Computed properties of NbWIr2O8 (Pm)

NbWIr2O8 was built from NbWTi2O8 (Pm; itself made from NbO2 by substitution) by replacing Ti by Ir.

We optimised the atoms and lattice with plane-wave PBEsol in Quantum ESPRESSO, keeping the symmetry. For comparison we relaxed it with the machine-learned potential MACE-MPA-0.

Computing times, on virtual CPUs of a shared server
Method | k-points | One run
PBEsol (Quantum ESPRESSO) | 6×10×3 | 2.1 min on 8 CPUs
r2SCAN (VASP) | 6×10×3 | not given
MACE-MPA-0 | n/a | under 1 s on 1 CPU
One run is the wall time to compute the 12-atom cell from scratch, at fixed geometry with those k-points, plus any analysis of its bands, orbitals and charges, which differs between methods.

The density of states is a broadened average over interpolated bands, and can be 20% or more from the value at the Fermi level itself.

The crystal is monoclinic (Pm). Its primitive cell in extended XYZ format, in Å:
12
Lattice="0 -0.0222 4.7358 3.0051 0 0 0 9.321 -0.0016" pbc="T T T"
O 0 3.335 3.361
O 1.503 0.92 3.833
O 0 1.305 1.445
O 1.503 3.699 0.953
O 0 7.992 3.193
O 1.503 5.661 3.81
O 0 6.024 1.429
O 1.503 8.284 0.836
Ir 0 9.242 -0.001
Ir 1.503 7.036 2.357
Nb 1.503 2.229 2.419
W 0 4.748 0.034

Formation energy (eV/atom): PBEsol gives −1.575
Volume per atom (Å³): PBEsol gives 11.05, MACE-MPA-0 gives 11.75
Density of states within 0.4 eV of E_F (states/eV per atom): PBEsol gives 0.40

It has no band gap in PBEsol, and the states at the Fermi level are mainly Ir d, O p and W d.

At 0 K, MACE-MPA-0 finds it unstable, with imaginary vibration at the zone centre (down to 111i cm⁻¹).